Relaxed structures: ZrNbSe2Te2

In ZrNbSe2Te2, one Te atom in 8 was replaced by Cl, Sb or Bi. All runs used one cell of 24 atoms, in which the atoms and the lattice relaxed.

ZrNbSe2Te2 (P2/m), relaxed in r2SCAN+D3(BJ):
{"group": "P2/m", "cell": {"a": 6.449, "b": 3.695, "c": 6.604, "beta": 92.04}, "sites": [["Nb", "1e", 0.5, 0.5, 0], ["Se", "2m", 0.3308, 0, 0.7655], ["Te", "2n", 0.1864, 0.5, 0.2858], ["Zr", "1a", 0, 0, 0]]}

ZrNbSe2Te2 (P2/m), relaxed in rVV10:
{"group": "P2/m", "cell": {"a": 6.512, "b": 3.741, "c": 6.645, "beta": 92.12}, "sites": [["Nb", "1e", 0.5, 0.5, 0], ["Se", "2m", 0.3302, 0, 0.7619], ["Te", "2n", 0.1863, 0.5, 0.2891], ["Zr", "1a", 0, 0, 0]]}

ZrNbSe2Te2 (P2/m), relaxed in HSE06+D3(BJ):
{"group": "P2/m", "cell": {"a": 6.275, "b": 3.601, "c": 6.299, "beta": 91.51}, "sites": [["Nb", "1e", 0.5, 0.5, 0], ["Se", "2m", 0.3335, 0, 0.7496], ["Te", "2n", 0.1843, 0.5, 0.3], ["Zr", "1a", 0, 0, 0]]}

Cl substituting for Te in ZrNbSe2Te2 (P2/m), 1 in 8, relaxed in r2SCAN+D3(BJ):
24
Lattice="-6.3331 0 6.5511 6.4601 0 6.682 6.3966 7.3969 0.0654" pbc="T T T"
Se 2.185 3.74 1.536
Te 5.248 5.579 1.908
Te 1.202 5.467 4.71
Te 7.598 5.628 4.776
Se 4.322 0.098 5.043
Se 4.322 3.6 5.043
Se 4.273 7.363 5.081
Cl 1.163 1.849 5.218
Nb -3.191 1.849 6.56
Zr -0.093 3.717 6.598
Zr 6.566 3.711 6.63
Nb 3.239 5.242 6.629
Zr 0.17 7.385 6.564
Nb 9.636 5.853 6.695
Zr 6.304 7.378 6.663
Nb 3.487 1.849 6.767
Se 2.175 0.064 8.213
Se 2.175 3.634 8.213
Se 2.249 7.355 8.153
Te -1.102 1.849 8.485
Te 5.312 5.516 8.524
Te 5.421 1.849 8.591
Te 1.286 1.849 11.284
Se 4.336 3.732 11.698

Cl substituting for Te in ZrNbSe2Te2 (P2/m), 1 in 8, relaxed in rVV10:
24
Lattice="-6.3781 0 6.5791 6.5351 0 6.7387 6.4566 7.4825 0.0798" pbc="T T T"
Se 2.199 3.78 1.579
Te 5.297 5.64 1.955
Te 1.228 5.533 4.717
Te 7.685 5.69 4.797
Se 4.377 0.098 5.062
Se 4.377 3.644 5.062
Se 4.329 7.452 5.091
Cl 1.189 1.871 5.252
Nb -3.214 1.871 6.589
Zr -0.089 3.766 6.633
Zr 0.184 7.467 6.608
Zr 6.64 3.756 6.688
Nb 3.281 5.309 6.681
Zr 6.368 7.458 6.713
Nb 3.568 1.871 6.827
Nb 9.737 5.915 6.76
Se 2.278 7.444 8.237
Se 2.21 0.068 8.286
Se 2.21 3.673 8.286
Te -1.101 1.871 8.554
Te 5.375 5.584 8.614
Te 5.501 1.871 8.696
Te 1.325 1.871 11.336
Se 4.408 3.772 11.75

Cl substituting for Te in ZrNbSe2Te2 (P2/m), 1 in 8, relaxed in HSE06+D3(BJ):
24
Lattice="-6.1726 0 6.2935 6.259 0 6.3831 6.2158 7.2279 0.0448" pbc="T T T"
Se 2.139 3.66 1.565
Te 5.101 5.447 1.896
Te 1.146 5.343 4.427
Te 7.361 5.499 4.472
Se 4.174 0.097 4.724
Se 4.174 3.517 4.724
Se 4.112 7.188 4.755
Cl 1.127 1.807 4.922
Nb -3.128 1.807 6.288
Zr -0.123 3.623 6.312
Zr 6.376 3.631 6.342
Nb 3.135 5.104 6.34
Zr 0.16 7.211 6.297
Nb 9.351 5.738 6.385
Zr 6.092 7.218 6.357
Nb 3.378 1.807 6.474
Se 2.098 0.064 7.949
Se 2.098 3.55 7.949
Se 2.182 7.182 7.903
Te -1.082 1.807 8.21
Te 5.144 5.395 8.234
Te 5.258 1.807 8.309
Te 1.197 1.807 10.728
Se 4.155 3.654 11.093

Sb substituting for Te in ZrNbSe2Te2 (P2/m), 1 in 8, relaxed in r2SCAN+D3(BJ):
24
Lattice="-6.3628 0 6.4761 6.5362 0 6.6498 6.4495 7.3763 0.0869" pbc="T T T"
Se 2.158 3.674 1.576
Te 5.295 5.516 1.956
Sb 1.275 1.844 4.639
Te 1.254 5.508 4.7
Te 7.703 5.556 4.787
Se -2.061 0.012 4.974
Se 4.354 3.707 5.087
Se 10.804 7.357 5.174
Nb -3.087 1.844 6.518
Zr 0.101 0.008 6.584
Zr 6.52 0.005 6.645
Nb 3.2 1.844 6.565
Zr 0.101 3.68 6.584
Zr 6.52 3.683 6.645
Nb 3.311 5.59 6.609
Nb 9.761 5.474 6.695
Se -4.205 0.014 8.052
Se 2.27 3.695 8.15
Se 8.719 7.37 8.236
Te -1.093 1.844 8.46
Te 5.386 1.844 8.507
Te 5.381 5.548 8.519
Te 1.33 1.844 11.265
Se 4.476 3.676 11.624

Sb substituting for Te in ZrNbSe2Te2 (P2/m), 1 in 8, relaxed in rVV10:
24
Lattice="-6.4135 0 6.5321 6.6 0 6.7188 6.5067 7.4545 0.0934" pbc="T T T"
Se 2.179 3.715 1.611
Te 5.344 5.577 2
Sb 1.286 1.864 4.654
Te 1.266 5.563 4.724
Te 7.773 5.619 4.817
Se -2.072 0.007 4.999
Se 4.404 3.739 5.118
Se 10.911 7.442 5.211
Zr 0.098 0.006 6.648
Nb -3.095 1.864 6.576
Nb 3.225 1.864 6.631
Zr 0.098 3.721 6.648
Zr 6.597 0.004 6.715
Zr 6.597 3.723 6.715
Nb 3.343 5.621 6.674
Nb 9.85 5.561 6.768
Se -4.234 0.012 8.143
Se 2.288 3.73 8.257
Se 8.795 7.452 8.35
Te -1.094 1.864 8.565
Te 5.442 1.864 8.608
Te 5.437 5.605 8.626
Te 1.353 1.864 11.353
Se 4.528 3.721 11.718

Sb substituting for Te in ZrNbSe2Te2 (P2/m), 1 in 8, relaxed in HSE06+D3(BJ):
24
Lattice="-6.2616 0 6.2475 6.3112 0 6.2961 6.2864 7.1666 0.0243" pbc="T T T"
Se 2.066 3.533 1.622
Te 5.158 5.344 1.904
Sb 1.195 1.792 4.336
Te 1.163 5.362 4.398
Te 7.449 5.388 4.422
Se -2.04 0.041 4.645
Se 4.148 3.636 4.731
Se 10.434 7.113 4.755
Zr 0.079 0.01 6.304
Zr 6.244 0.003 6.274
Nb -3.091 1.792 6.266
Nb 3.104 1.792 6.262
Zr 0.079 3.573 6.304
Zr 6.244 3.581 6.274
Nb 9.453 5.119 6.31
Nb 3.166 5.631 6.286
Se 2.193 3.622 7.846
Se -4.196 0.05 7.87
Se 8.48 7.128 7.87
Te -1.114 1.792 8.176
Te 5.2 1.792 8.175
Te 5.183 5.406 8.176
Te 1.162 1.792 10.668
Se 4.272 3.542 10.941

Bi substituting for Te in ZrNbSe2Te2 (P2/m), 1 in 8, relaxed in r2SCAN+D3(BJ):
24
Lattice="-6.3418 0 6.5138 6.5338 0 6.7077 6.4378 7.3633 0.0969" pbc="T T T"
Se 2.146 3.668 1.575
Te 5.281 5.513 1.978
Bi 1.304 1.841 4.566
Te 1.26 5.48 4.745
Te 7.698 5.565 4.842
Se -2.034 0.016 5.018
Se 4.347 3.695 5.141
Se 10.785 7.35 5.238
Nb -3.072 1.841 6.559
Zr 6.516 0.003 6.695
Nb 3.22 1.841 6.657
Zr 0.1 3.683 6.662
Zr 6.516 3.678 6.695
Nb 3.321 5.583 6.66
Nb 9.759 5.462 6.756
Zr 6.538 7.362 6.759
Se -4.195 0.013 8.089
Se 2.273 3.694 8.214
Se 8.711 7.351 8.311
Te -1.091 1.841 8.525
Te 5.386 1.841 8.566
Te 5.377 5.531 8.589
Te 1.349 1.841 11.35
Se 4.5 3.666 11.726

Bi substituting for Te in ZrNbSe2Te2 (P2/m), 1 in 8, relaxed in rVV10:
24
Lattice="-6.3949 0 6.5769 6.5943 0 6.7781 6.4946 7.4352 0.1006" pbc="T T T"
Se 2.168 3.707 1.609
Te 5.328 5.574 2.024
Bi 1.308 1.859 4.58
Te 1.271 5.529 4.769
Te 7.766 5.624 4.87
Se -2.051 0.007 5.05
Se 4.395 3.722 5.169
Se 10.889 7.43 5.27
Nb -3.08 1.859 6.624
Nb 3.251 1.859 6.726
Zr 0.089 3.725 6.732
Nb 3.351 5.596 6.732
Zr 6.595 3.715 6.765
Nb 9.846 5.557 6.833
Zr 6.584 7.428 6.832
Se -4.227 0.01 8.186
Se 2.284 3.723 8.327
Se 8.779 7.43 8.428
Te -1.095 1.859 8.636
Te 5.437 1.859 8.669
Te 5.428 5.579 8.702
Te 1.369 1.859 11.443
Se 4.543 3.71 11.828
Zr 0.2 0.002 13.342

Bi substituting for Te in ZrNbSe2Te2 (P2/m), 1 in 8, relaxed in HSE06+D3(BJ):
24
Lattice="-6.2293 0 6.2923 6.3146 0 6.3789 6.272 7.1474 0.0433" pbc="T T T"
Se 2.059 3.53 1.616
Te 5.14 5.341 1.938
Bi 1.229 1.787 4.3
Te 1.177 5.331 4.454
Te 7.449 5.39 4.497
Se -2.007 0.042 4.699
Se 4.151 3.616 4.805
Se 10.423 7.105 4.848
Zr 6.25 0.001 6.349
Nb -3.061 1.787 6.313
Zr 6.25 3.572 6.349
Nb 3.136 1.787 6.38
Zr 0.084 3.575 6.398
Nb 9.456 5.114 6.399
Nb 3.184 5.607 6.356
Zr 6.356 7.146 6.441
Se -4.171 0.043 7.909
Se 2.198 3.618 7.935
Se 8.47 7.103 7.978
Te -1.103 1.787 8.259
Te 5.196 1.787 8.261
Te 5.183 5.381 8.273
Te 1.199 1.787 10.782
Se 4.308 3.532 11.078
